Relaxed structures: Ga3Al2Sb5

The outermost plane of Sb on both faces of a (11-20) film of Ga3Al2Sb5 was replaced by P, As or Bi. The film has 40 atoms in its cell. They relaxed, at the in-plane lattice that an earlier step gave it.

A (11-20) film of Ga3Al2Sb5, about 9 Å thick ({110} on the underlying cubic axes), relaxed in PBE:
40
Lattice="18.1143 0 0 -1.0681 7.5434 0 0 0 19.5979" pbc="T T F"
Sb 17.075 1.115 6.202
Sb 9.609 2.619 6.207
Sb 2.155 4.127 6.195
Sb 12.812 5.634 6.217
Sb 5.353 7.138 6.205
Ga 14.603 0.53 7.044
Ga 7.129 2.04 7.031
Ga 10.33 5.059 7.037
Al -0.296 3.529 7.086
Al 2.891 6.546 7.073
Al 17.982 0.148 8.558
Ga 10.523 1.636 8.562
Al 3.061 3.165 8.554
Ga 13.723 4.65 8.57
Ga 6.264 6.157 8.562
Sb 2.552 0.504 8.773
Sb 13.202 2 8.772
Sb 5.742 3.506 8.774
Sb 16.404 5.033 8.776
Sb 8.94 6.527 8.775
Sb 16.938 1.261 10.822
Sb 9.474 2.755 10.823
Sb 2.018 4.276 10.825
Sb 12.668 5.771 10.826
Sb 5.208 7.278 10.824
Ga 14.257 0.878 11.028
Ga 6.798 2.385 11.036
Al 17.448 3.92 11.04
Ga 9.989 5.407 11.036
Al 2.527 6.937 11.044
Al 3.425 2.774 12.525
Al -0.83 7.301 12.512
Ga 10.864 1.287 12.561
Ga 14.068 4.302 12.554
Ga 6.595 5.812 12.567
Sb 2.689 0.356 13.402
Sb 13.346 1.863 13.381
Sb 5.887 3.366 13.393
Sb 16.541 4.887 13.396
Sb 9.075 6.391 13.391

A (11-20) film of Ga3Al2Sb5, about 9 Å thick ({110} on the underlying cubic axes), with P for the outermost Sb, relaxed in PBE:
40
Lattice="18.1143 0 0 -1.0681 7.5434 0 0 0 20.2042" pbc="T T F"
P 17.042 1.2 6.947
P 9.566 2.648 6.92
P 12.782 5.687 6.933
P 5.274 7.171 6.934
P 2.078 4.207 6.96
Ga 14.704 0.441 7.47
Ga 7.218 1.921 7.454
Al -0.2 3.437 7.508
Ga 10.435 4.943 7.46
Al 2.98 6.434 7.498
Al 17.956 0.194 8.882
Ga 10.491 1.663 8.883
Al 3.023 3.199 8.876
Ga 13.704 4.692 8.893
Ga 6.232 6.178 8.876
Sb 2.543 0.517 8.992
Sb 13.183 2.027 9.008
Sb 5.722 3.513 9.011
Sb 16.398 5.055 8.997
Sb 8.922 6.535 9.006
Sb 16.932 1.284 11.207
Sb 9.456 2.763 11.198
Sb 2.009 4.289 11.212
Sb 12.649 5.799 11.197
Sb 5.188 7.285 11.194
Ga 14.238 0.921 11.311
Ga 6.766 2.406 11.329
Al 17.422 3.965 11.322
Ga 9.957 5.434 11.322
Al 2.489 6.97 11.328
Ga 10.969 1.171 12.744
Al 3.514 2.663 12.706
Ga 14.17 4.213 12.734
Al -0.734 7.209 12.696
Ga 6.684 5.693 12.75
P 2.612 0.435 13.244
P 13.316 1.915 13.272
P 5.808 3.399 13.27
P 16.508 4.971 13.257
P 9.032 6.42 13.284

A (11-20) film of Ga3Al2Sb5, about 9 Å thick ({110} on the underlying cubic axes), with As for the outermost Sb, relaxed in PBE:
40
Lattice="18.1143 0 0 -1.0681 7.5434 0 0 0 20.2042" pbc="T T F"
As 17.06 1.164 6.785
As 9.584 2.633 6.768
As 2.113 4.171 6.789
As 12.797 5.664 6.78
As 5.307 7.152 6.774
Ga 14.673 0.469 7.425
Ga 7.189 1.958 7.408
Ga 10.4 4.981 7.413
Al -0.23 3.468 7.469
Al 2.952 6.471 7.456
Al 17.96 0.184 8.878
Ga 10.497 1.659 8.884
Al 3.031 3.193 8.872
Ga 13.704 4.683 8.894
Ga 6.238 6.176 8.88
Sb 2.543 0.516 9.021
Sb 13.186 2.021 9.028
Sb 5.726 3.513 9.031
Sb 16.396 5.052 9.026
Sb 8.925 6.535 9.028
Sb 16.93 1.28 11.178
Sb 9.459 2.764 11.176
Sb 2.009 4.288 11.183
Sb 12.652 5.792 11.176
Sb 5.192 7.285 11.173
Ga 14.239 0.911 11.31
Ga 6.772 2.404 11.324
Al 17.426 3.956 11.326
Ga 9.963 5.43 11.32
Al 2.497 6.965 11.333
Al 3.486 2.699 12.748
Al -0.764 7.239 12.735
Ga 10.934 1.209 12.791
Ga 14.139 4.241 12.78
Ga 6.655 5.73 12.796
As 2.647 0.399 13.416
As 13.331 1.892 13.424
As 5.841 3.381 13.431
As 16.526 4.936 13.42
As 9.05 6.404 13.436

A (11-20) film of Ga3Al2Sb5, about 9 Å thick ({110} on the underlying cubic axes), with Bi for the outermost Sb, relaxed in PBE:
40
Lattice="18.1143 0 0 -1.0681 7.5434 0 0 0 20.2042" pbc="T T F"
Bi 17.098 1.1 6.378
Bi 9.622 2.605 6.39
Bi 2.18 4.1 6.368
Bi 12.827 5.623 6.398
Bi 5.368 7.115 6.384
Ga 14.582 0.562 7.323
Ga 7.1 2.064 7.306
Ga 10.302 5.091 7.314
Al -0.307 3.551 7.376
Al 2.87 6.56 7.358
Al 3.064 3.158 8.847
Al 17.984 0.147 8.851
Ga 10.527 1.633 8.856
Ga 13.725 4.647 8.861
Ga 6.266 6.149 8.856
Sb 2.554 0.499 9.097
Sb 13.204 1.999 9.096
Sb 5.743 3.5 9.096
Sb 16.406 5.033 9.099
Sb 8.939 6.526 9.097
Sb 16.94 1.262 11.105
Sb 9.473 2.754 11.107
Sb 2.02 4.271 11.107
Sb 12.67 5.77 11.109
Sb 5.209 7.272 11.108
Ga 14.259 0.875 11.343
Ga 6.8 2.377 11.348
Ga 9.992 5.404 11.348
Al 17.45 3.918 11.353
Al 2.53 6.929 11.358
Al 3.404 2.789 12.846
Al -0.842 7.323 12.828
Ga 10.836 1.319 12.891
Ga 14.048 4.334 12.882
Ga 6.566 5.836 12.898
Bi 2.714 0.329 13.836
Bi 13.361 1.851 13.807
Bi 5.902 3.343 13.82
Bi 16.564 4.872 13.826
Bi 9.088 6.377 13.814
